Relaxed structures: TiTaSi4

Biaxial strain was applied to TiTaSi4 in the (010) plane. Positive strain is tensile. Indices refer to the conventional cell of the ordered crystal (F222). The atoms and the rest of the lattice relaxed, so that the only stress is the imposed one.

TiTaSi4 (F222), -2% biaxial strain in the (010) plane, relaxed in r2SCAN (VASP):
{"group": "F222", "cell": {"a": 4.692, "b": 8.353, "c": 8.417}, "sites": [["Si", "8f", 0, 0.1527, 0], ["Si", "8i", 0.25, 0.0896, 0.25], ["Ta", "4d", 0.25, 0.25, 0.75], ["Ti", "4b", 0, 0, 0.5]]}

TiTaSi4 (F222), -2% biaxial strain in the (010) plane, relaxed in PBEsol (GPAW):
{"group": "F222", "cell": {"a": 4.683, "b": 8.303, "c": 8.419}, "sites": [["Si", "8f", 0, 0.1546, 0], ["Si", "8i", 0.25, 0.0883, 0.25], ["Ta", "4d", 0.25, 0.25, 0.75], ["Ti", "4b", 0, 0, 0.5]]}

TiTaSi4 (F222), -1% biaxial strain in the (010) plane, relaxed in r2SCAN (VASP):
{"group": "F222", "cell": {"a": 4.739, "b": 8.324, "c": 8.502}, "sites": [["Si", "8f", 0, 0.153, 0], ["Si", "8i", 0.25, 0.0897, 0.25], ["Ta", "4d", 0.25, 0.25, 0.75], ["Ti", "4b", 0, 0, 0.5]]}

TiTaSi4 (F222), -1% biaxial strain in the (010) plane, relaxed in PBEsol (GPAW):
{"group": "F222", "cell": {"a": 4.73, "b": 8.274, "c": 8.505}, "sites": [["Si", "8f", 0, 0.155, 0], ["Si", "8i", 0.25, 0.0884, 0.25], ["Ta", "4d", 0.25, 0.25, 0.75], ["Ti", "4b", 0, 0, 0.5]]}

TiTaSi4 (F222), +1% biaxial strain in the (010) plane, relaxed in r2SCAN (VASP):
{"group": "F222", "cell": {"a": 4.835, "b": 8.277, "c": 8.674}, "sites": [["Si", "8f", 0, 0.1536, 0], ["Si", "8i", 0.25, 0.0898, 0.25], ["Ta", "4d", 0.25, 0.25, 0.75], ["Ti", "4b", 0, 0, 0.5]]}

TiTaSi4 (F222), +1% biaxial strain in the (010) plane, relaxed in PBEsol (GPAW):
{"group": "F222", "cell": {"a": 4.826, "b": 8.224, "c": 8.677}, "sites": [["Si", "8f", 0, 0.1556, 0], ["Si", "8i", 0.25, 0.0886, 0.25], ["Ta", "4d", 0.25, 0.25, 0.75], ["Ti", "4b", 0, 0, 0.5]]}

TiTaSi4 (F222), +2% biaxial strain in the (010) plane, relaxed in r2SCAN (VASP):
{"group": "F222", "cell": {"a": 4.883, "b": 8.254, "c": 8.76}, "sites": [["Si", "8f", 0, 0.1538, 0], ["Si", "8i", 0.25, 0.0899, 0.25], ["Ta", "4d", 0.25, 0.25, 0.75], ["Ti", "4b", 0, 0, 0.5]]}

TiTaSi4 (F222), +2% biaxial strain in the (010) plane, relaxed in PBEsol (GPAW):
{"group": "F222", "cell": {"a": 4.874, "b": 8.201, "c": 8.763}, "sites": [["Si", "8f", 0, 0.1558, 0], ["Si", "8i", 0.25, 0.0886, 0.25], ["Ta", "4d", 0.25, 0.25, 0.75], ["Ti", "4b", 0, 0, 0.5]]}

TiTaSi4 (F222), +2% biaxial strain in the (010) plane, relaxed in LDA (VASP):
{"group": "F222", "cell": {"a": 4.846, "b": 8.158, "c": 8.708}, "sites": [["Si", "8f", 0, 0.1561, 0], ["Si", "8i", 0.25, 0.0882, 0.25], ["Ta", "4d", 0.25, 0.25, 0.75], ["Ti", "4b", 0, 0, 0.5]]}

TiTaSi4 (F222), +2% biaxial strain in the (010) plane, other dimensions held, relaxed in r2SCAN (VASP):
{"group": "F222", "cell": {"a": 4.883, "b": 8.299, "c": 8.76}, "sites": [["Si", "8f", 0, 0.1534, 0], ["Si", "8i", 0.25, 0.0901, 0.25], ["Ta", "4d", 0.25, 0.25, 0.75], ["Ti", "4b", 0, 0, 0.5]]}

TiTaSi4 (F222), +2% biaxial strain in the (010) plane, other dimensions held, relaxed in PBEsol (GPAW):
{"group": "F222", "cell": {"a": 4.874, "b": 8.248, "c": 8.763}, "sites": [["Si", "8f", 0, 0.1555, 0], ["Si", "8i", 0.25, 0.0887, 0.25], ["Ta", "4d", 0.25, 0.25, 0.75], ["Ti", "4b", 0, 0, 0.5]]}
